Relaxed structures: HgZn5S3Se3

In HgZn5S3Se3, one S atom in 6 (next to 2 Hg and 2 Zn) was replaced by P or Cl. All runs used one cell of 24 atoms, in which the atoms and the lattice relaxed.

HgZn5S3Se3 (Pm), relaxed in r2SCAN (our DFT code):
{"group": "Pm", "cell": {"a": 6.896, "b": 3.962, "c": 9.704, "beta": 90.22}, "sites": [["Hg", "1b", 0.3311, 0.5, 0.327], ["S", "1a", 0.5236, 0, 0.2362], ["S", "1a", 0.8335, 0, 0.5776], ["S", "1b", 0.9782, 0.5, 0.2519], ["Se", "1a", 0.1639, 0, 0.9261], ["Se", "1b", 0.3318, 0.5, 0.5979], ["Se", "1b", 0.6722, 0.5, 0.9103], ["Zn", "1a", 0.1508, 0, 0.672], ["Zn", "1a", 0.5056, 0, 0.997], ["Zn", "1a", 0.8335, 0, 0.3334], ["Zn", "1b", 0.6802, 0.5, 0.6584], ["Zn", "1b", 0.9957, 0.5, 0.0123]]}

HgZn5S3Se3 (Pm), relaxed in PBEsol (our DFT code):
{"group": "Pm", "cell": {"a": 6.849, "b": 3.938, "c": 9.643, "beta": 90.21}, "sites": [["Hg", "1a", 0.3314, 0, 0.3268], ["S", "1a", 0.9786, 0, 0.2522], ["S", "1b", 0.5229, 0.5, 0.2366], ["S", "1b", 0.8333, 0.5, 0.5775], ["Se", "1a", 0.332, 0, 0.5976], ["Se", "1a", 0.6721, 0, 0.9103], ["Se", "1b", 0.1637, 0.5, 0.9258], ["Zn", "1a", 0.6807, 0, 0.6581], ["Zn", "1a", 0.9957, 0, 0.0127], ["Zn", "1b", 0.1505, 0.5, 0.6717], ["Zn", "1b", 0.5054, 0.5, 0.9972], ["Zn", "1b", 0.8336, 0.5, 0.3335]]}

HgZn5S3Se3 (Pm), relaxed in vdW-DF2 (VASP):
{"group": "Pm", "cell": {"a": 7.175, "b": 4.114, "c": 10.08, "beta": 90.31}, "sites": [["Hg", "1b", 0.3318, 0.5, 0.3284], ["S", "1a", 0.5252, 0, 0.2347], ["S", "1a", 0.8335, 0, 0.5766], ["S", "1b", 0.9768, 0.5, 0.2516], ["Se", "1a", 0.1633, 0, 0.9265], ["Se", "1b", 0.3318, 0.5, 0.5995], ["Se", "1b", 0.6725, 0.5, 0.9102], ["Zn", "1a", 0.1499, 0, 0.6721], ["Zn", "1a", 0.5056, 0, 0.9966], ["Zn", "1a", 0.8327, 0, 0.3322], ["Zn", "1b", 0.6816, 0.5, 0.6586], ["Zn", "1b", 0.9955, 0.5, 0.0131]]}

HgZn5S3Se3 (Pm), relaxed in HSE06 (our DFT code):
{"group": "Pm", "cell": {"a": 6.927, "b": 3.985, "c": 9.756, "beta": 90.15}, "sites": [["Hg", "1a", 0.3315, 0, 0.3268], ["S", "1a", 0.9802, 0, 0.2519], ["S", "1b", 0.5212, 0.5, 0.2378], ["S", "1b", 0.8336, 0.5, 0.5779], ["Se", "1a", 0.3321, 0, 0.5961], ["Se", "1a", 0.6715, 0, 0.911], ["Se", "1b", 0.1639, 0.5, 0.9253], ["Zn", "1a", 0.6798, 0, 0.6589], ["Zn", "1a", 0.9959, 0, 0.0118], ["Zn", "1b", 0.1518, 0.5, 0.6712], ["Zn", "1b", 0.5051, 0.5, 0.998], ["Zn", "1b", 0.8334, 0.5, 0.3332]]}

P substituting for S (next to 2 Hg and 2 Zn) in HgZn5S3Se3 (Pm), 1 in 6, relaxed in r2SCAN (our DFT code):
24
Lattice="0 -7.8726 0 6.8928 -3.9363 -0.0394 -0.0553 3.9363 9.7599" pbc="T T T"
Zn 3.401 -1.968 0.034
Se 5.773 -9.841 0.692
Se 5.769 -5.904 0.684
Se 2.254 -7.855 0.885
Se 2.254 -3.953 0.885
Zn 5.864 -9.841 3.147
Zn 5.845 -5.904 3.158
Zn 2.211 -3.937 3.333
Zn 2.211 0 3.333
Se 4.613 -7.885 3.909
Se 4.613 -3.924 3.909
S 1.135 -5.904 4.108
S 1.14 -1.968 4.122
Zn 1.133 -1.968 6.508
Zn 1.082 1.968 6.461
Hg 4.503 -7.7 6.557
Hg 4.503 -4.108 6.557
S 0.09 -3.932 7.286
S 0.09 -0.004 7.286
S 3.295 -1.968 7.405
P 3.159 -5.904 7.507
Zn -0.017 -3.937 9.614
Zn -0.017 0.001 9.614
Zn 3.36 -1.968 9.733

P substituting for S (next to 2 Hg and 2 Zn) in HgZn5S3Se3 (Pm), 1 in 6, relaxed in PBEsol (our DFT code):
24
Lattice="0 -7.8219 0 6.8443 -3.911 -0.0388 -0.0545 3.911 9.7032" pbc="T T T"
Zn 3.377 -1.955 0.035
Se 5.734 -9.777 0.688
Se 5.729 -5.866 0.683
Se 2.239 -7.804 0.882
Se 2.239 -3.929 0.882
Zn 5.824 -9.777 3.128
Zn 5.804 -5.866 3.143
Zn 2.189 -3.912 3.317
Zn 2.189 0.001 3.317
Se 4.577 -7.834 3.89
Se 4.577 -3.898 3.89
S 1.125 -5.866 4.087
S 1.131 -1.955 4.101
Zn 1.076 1.955 6.423
Hg 4.476 -7.661 6.517
Hg 4.476 -4.072 6.517
Zn 1.126 -1.955 6.471
S 0.088 -3.908 7.241
S 0.088 -0.003 7.241
S 3.278 -1.955 7.358
P 3.142 -5.866 7.463
Zn -0.016 -3.913 9.553
Zn -0.016 0.002 9.553
Zn 3.337 -1.955 9.671

P substituting for S (next to 2 Hg and 2 Zn) in HgZn5S3Se3 (Pm), 1 in 6, relaxed in vdW-DF2 (VASP):
24
Lattice="0 -8.1827 0 7.1781 -4.0914 -0.0447 -0.0629 4.0914 10.1392" pbc="T T T"
Zn 3.548 -2.046 0.023
Se 6.019 -10.228 0.714
Se 6.008 -6.137 0.7
Se 2.344 -8.17 0.917
Se 2.344 -4.104 0.917
Zn 6.115 -10.228 3.272
Zn 6.084 -6.137 3.276
Zn 2.292 -4.085 3.459
Zn 2.292 -0.006 3.459
Se 4.801 -8.197 4.043
Se 4.801 -4.077 4.043
S 1.182 -6.137 4.274
S 1.182 -2.046 4.291
Zn 1.132 2.046 6.722
Hg 4.682 -7.995 6.798
Hg 4.682 -4.279 6.798
Zn 1.184 -2.046 6.779
S 0.105 -4.087 7.574
S 0.105 -0.004 7.574
S 3.409 -2.046 7.713
P 3.279 -6.137 7.804
Zn -0.026 -4.094 9.979
Zn -0.026 0.002 9.979
Zn 3.487 -2.046 10.114

Cl substituting for S (next to 2 Hg and 2 Zn) in HgZn5S3Se3 (Pm), 1 in 6, relaxed in r2SCAN (our DFT code):
24
Lattice="0 -7.9235 0 6.9757 -3.9617 -0.0328 -0.0463 3.9617 9.8101" pbc="T T T"
Zn 3.466 -5.943 0.004
Zn 3.442 -1.981 0.243
Se 5.844 -9.904 0.665
Se 5.838 -5.943 0.674
Se 2.261 -7.894 0.897
Se 2.261 -3.991 0.897
Zn 5.9 -9.904 3.153
Zn 5.923 -5.943 3.157
Zn 2.215 -3.965 3.352
Zn 2.215 0.003 3.352
Se 4.644 -7.913 3.857
Se 4.644 -3.972 3.857
S 1.129 -5.943 4.146
S 1.144 -1.981 4.129
Hg 4.711 -3.86 6.515
Zn 1.173 -1.981 6.503
Hg 4.711 -0.102 6.515
Zn 0.981 1.981 6.496
S 0.178 -3.939 7.346
S 0.178 -0.022 7.346
S 3.281 -1.981 7.494
Cl 3.129 -5.943 7.654
Zn -0.009 -3.976 9.667
Zn -0.009 0.014 9.667

Cl substituting for S (next to 2 Hg and 2 Zn) in HgZn5S3Se3 (Pm), 1 in 6, relaxed in PBEsol (our DFT code):
24
Lattice="0 -7.8824 0 6.9248 -3.9412 -0.0275 -0.0389 3.9412 9.7419" pbc="T T T"
Zn 3.442 -5.912 0.014
Zn 3.424 -1.971 0.224
Se 5.807 -9.853 0.673
Se 5.794 -5.912 0.684
Se 2.246 -7.856 0.887
Se 2.246 -3.967 0.887
Zn 5.858 -9.853 3.145
Zn 5.882 -5.912 3.151
Zn 2.193 -3.944 3.33
Zn 2.193 0.002 3.33
Se 4.605 -7.872 3.848
Se 4.605 -3.952 3.848
S 1.121 -5.912 4.113
S 1.136 -1.971 4.102
Zn 0.994 1.971 6.449
Hg 4.686 -3.814 6.475
Zn 1.158 -1.971 6.455
Hg 4.686 -0.127 6.475
S 0.174 -3.922 7.292
S 0.174 -0.02 7.292
S 3.255 -1.971 7.446
Cl 3.152 -5.912 7.566
Zn -0.006 -3.956 9.601
Zn -0.006 0.015 9.601

Cl substituting for S (next to 2 Hg and 2 Zn) in HgZn5S3Se3 (Pm), 1 in 6, relaxed in vdW-DF2 (VASP):
24
Lattice="0 -8.2406 0 7.2593 -4.1203 -0.0237 -0.0336 4.1203 10.1981" pbc="T T T"
Zn 3.606 -6.18 0.03
Zn 3.599 -2.06 0.257
Se 6.092 -10.301 0.699
Se 6.076 -6.18 0.716
Se 2.355 -8.221 0.931
Se 2.355 -4.14 0.931
Zn 6.142 -10.301 3.29
Zn 6.174 -6.18 3.304
Zn 2.296 -4.12 3.483
Zn 2.296 -0.001 3.483
Se 4.831 -8.226 4.017
Se 4.831 -4.135 4.017
S 1.179 -6.18 4.31
S 1.193 -2.06 4.31
Zn 1.036 2.06 6.745
Hg 4.915 -3.969 6.766
Zn 1.22 -2.06 6.776
Hg 4.915 -0.151 6.766
S 0.201 -4.108 7.639
S 0.201 -0.012 7.639
S 3.391 -2.06 7.828
Cl 3.309 -6.18 7.917
Zn 0.005 -4.144 10.045
Zn 0.005 0.024 10.045
